Cd2SnZn2Te5 (Imm2)

The starting structure is that of PbCd4Te5 (Imm2), with Pb replaced by Sn and half of the Cd replaced by Zn in one ordered arrangement.

How was it computed?
The geometry is from r2SCAN (our DFT code, 500 eV cutoff) under symmetry constraints. Single-point runs followed with the hybrid HSE06 (our DFT code). Values from PBEsol (our DFT code) follow a separate relaxation.

Computing times, on virtual CPUs of a shared AMD EPYC server
Method | k-points | One run
r2SCAN (our DFT code) | 5×5×5 | 2.5 min on 1 CPU
PBEsol (our DFT code) | 5×5×5 | 84 s on 1 CPU
r2SCAN+SOC (our DFT code) | 5×5×5 | 2.4 min on 4 CPUs
TASK (VASP) | 5×5×5 | not given
HSE06 (our DFT code) | 3×3×3 | 70 s on 2 CPUs
DSH (our DFT code) | 3×3×3 | 96 s on 2 CPUs
One run is the wall time to compute the 10-atom cell from scratch, at fixed geometry with those k-points, plus any analysis of its bands, orbitals and charges, which differs between methods. One run of DSH (our DFT code) leaves out the run for its permittivity.

Spin-orbit coupling is left out of the properties listed below, though the crystal holds Te.

What does the calculation predict?
Property | Method and value
Band gap (eV) | r2SCAN gives 1.13, HSE06 gives 1.47, PBEsol gives 0.82
Formation energy (eV/atom) | r2SCAN gives −0.410, PBEsol gives −0.268
Volume per atom (Å³) | r2SCAN gives 34.27, PBEsol gives 33.31
Harmonic-mean electron mass (m_e) | r2SCAN gives 0.257, PBEsol gives 0.230
Long-wavelength refractive index | r2SCAN gives 2.94
Highest TO phonon at Γ (cm⁻¹) | r2SCAN gives 168, PBEsol gives 173

In r2SCAN the gap is indirect; the valence edge is mainly Te p.

What is known of its stability?
At 0 K, r2SCAN finds a vibration that is very soft or unstable.

Where are the atoms?
The crystal is orthorhombic (Imm2). Its primitive cell in extended XYZ format, in Å:
10
Lattice="-4.4883 0 0 0 0 -6.631 2.2441 -11.5162 -3.3155" pbc="T T T"
Zn 0 -9.125 -6.648
Zn -2.244 -2.392 -3.333
Cd -2.244 -6.809 -3.267
Cd 0 -4.707 -6.583
Sn 0 0 -0.021
Te -2.244 -8.991 -8.083
Te 0 -7.051 -4.984
Te -2.244 -4.465 -1.668
Te 0 -2.526 -4.767
Te -2.244 0 -2.089